Relaxed structures: GeSi3O8

Biaxial strain was applied to GeSi3O8 in the (001) plane. Positive strain is tensile. Indices refer to the conventional cell of the ordered crystal (P2/m). On the tetragonal axes of the simpler crystal in which Si and Ge aren't told apart, (001) is of the type {100}. The atoms and the rest of the lattice relaxed, so that the only stress is the imposed one.

GeSi3O8 (P2/m), +1% biaxial strain in the (001) plane, relaxed in PBEsol (VASP):
{"group": "P2/m", "cell": {"a": 4.29, "b": 2.761, "c": 8.438, "beta": 90.3}, "sites": [["Ge", "1a", 0, 0, 0], ["O", "2m", 0.3074, 0, 0.3532], ["O", "2m", 0.3185, 0, 0.8397], ["O", "2n", 0.19, 0.5, 0.5969], ["O", "2n", 0.201, 0.5, 0.105], ["Si", "1c", 0, 0, 0.5], ["Si", "2n", 0.4999, 0.5, 0.2568]]}

GeSi3O8 (P2/m), +2% biaxial strain in the (001) plane, relaxed in PBEsol (VASP):
{"group": "P2/m", "cell": {"a": 4.332, "b": 2.789, "c": 8.362, "beta": 90.33}, "sites": [["Ge", "1a", 0, 0, 0], ["O", "2m", 0.3095, 0, 0.3544], ["O", "2m", 0.322, 0, 0.8412], ["O", "2n", 0.1877, 0.5, 0.5983], ["O", "2n", 0.1979, 0.5, 0.1063], ["Si", "1c", 0, 0, 0.5], ["Si", "2n", 0.4996, 0.5, 0.2567]]}

GeSi3O8 (P2/m), +3% biaxial strain in the (001) plane, relaxed in PBEsol (VASP):
{"group": "P2/m", "cell": {"a": 4.375, "b": 2.816, "c": 8.291, "beta": 90.36}, "sites": [["Ge", "1a", 0, 0, 0], ["O", "2m", 0.311, 0, 0.3554], ["O", "2m", 0.3247, 0, 0.8424], ["O", "2n", 0.186, 0.5, 0.5994], ["O", "2n", 0.1958, 0.5, 0.1071], ["Si", "1c", 0, 0, 0.5], ["Si", "2n", 0.4994, 0.5, 0.2566]]}

GeSi3O8 (P2/m), +3% biaxial strain in the (001) plane, other dimensions held, relaxed in PBEsol (VASP):
{"group": "P2/m", "cell": {"a": 4.375, "b": 2.816, "c": 8.518, "beta": 90.27}, "sites": [["Ge", "1a", 0, 0, 0], ["O", "2m", 0.3083, 0, 0.353], ["O", "2m", 0.322, 0, 0.8392], ["O", "2n", 0.1887, 0.5, 0.5966], ["O", "2n", 0.1983, 0.5, 0.1046], ["Si", "1c", 0, 0, 0.5], ["Si", "2n", 0.4995, 0.5, 0.257]]}
